Orthorhombic Mg3Mn2FePt6 from first principles

This crystal was derived from MgFePt2 (P4/mmm) by replacing 66.7% of the Fe by Mn in an ordered pattern.

How was it computed?
Our DFT code relaxed the cell in r2SCAN, with our DFT code's soft PAW datasets, plane waves to 500 eV, Gaussian smearing of 0.1 eV. A copy was also relaxed with the hybrid HSE06 (our DFT code).

Computing times, on virtual CPUs of a shared AMD EPYC server
Method | k-points | One run
r2SCAN (our DFT code) | 8×8×4 | 2.3 min on 2 CPUs
HSE06 (our DFT code) | 8×8×4 | 2.6 min on 16 CPUs
PBEsol+DMFT (w2dynamics) | 10×10×6 | not given
One run is the wall time to compute the 12-atom cell from scratch, at fixed geometry with those k-points, plus any analysis of its bands, orbitals and charges, which differs between methods. DMFT's k-points and times are for primitive cells, which can have fewer atoms, and one run covers its bands and all the iterations of its loop.

r2SCAN tends to overstate a metal's moments. The formation energy's elemental references include antiferromagnetic fcc Mn. HSE06 tends to make a metal's bands too wide and its moments too large, so a GGA is often nearer to measurement. Bulk Mg3Mn2FePt6 was computed with parallel spins. At its relaxed geometry under PBEsol, the lower of two antiparallel starts ends about 135 meV per magnetic atom lower, so the moment, gap and stability given are not the ground state's. A review of the runs doubts the spin moment per atom from HSE06 (our DFT code), as the run may have ended in a false, metastable or unconverged electronic or spin state.

Where are the atoms?
The crystal is orthorhombic (Cmmm). Its primitive cell in fractional coordinates:
a, b, c = 4.138, 6.533, 7.069 Å; α, β, γ = 90°, 90°, 71.54°
Mg 0.0002 0.9995 0
Mg 0.3331 0.3338 0
Mg 0.6667 0.6667 0
Mn 0.9995 0.0011 0.5
Mn 0.3339 0.3322 0.5
Fe 0.6667 0.6667 0.5
Pt 0.1667 0.6667 0.7389
Pt 0.5015 0.997 0.7422
Pt 0.8318 0.3363 0.7422
Pt 0.1667 0.6667 0.2611
Pt 0.5015 0.997 0.2578
Pt 0.8318 0.3363 0.2578

What does the calculation predict?
Property | Method and value
Formation energy (eV/atom) | r2SCAN gives −0.725, HSE06 gives −0.843
Spin moment per atom (μB) | r2SCAN gives 1.07, HSE06 gives 1.10
Volume per atom (Å³) | r2SCAN gives 15.10, HSE06 gives 15.31

It has no band gap in r2SCAN. It has none in HSE06 either. PBEsol in our DFT code disagrees on the formation energy, giving −0.503 eV/atom. OFR2 in the program VASP has no result, as it failed a test of convergence. Dynamical mean-field theory (PBEsol+DMFT in w2dynamics; U = 6.6 eV and J = 0.82 eV on Fe d; U = 6 eV and J = 0.76 eV on Mn d) describes the paramagnet at 600 K. Such results depend on U and J. The paramagnet is a bad metal, in which d electrons of Mn scatter too strongly to form quasiparticles, so it has no mass enhancement. It has unscreened d moments of up to 4.0 μB.

What is known of its stability?
At 0 K, r2SCAN finds no imaginary vibration at the zone centre.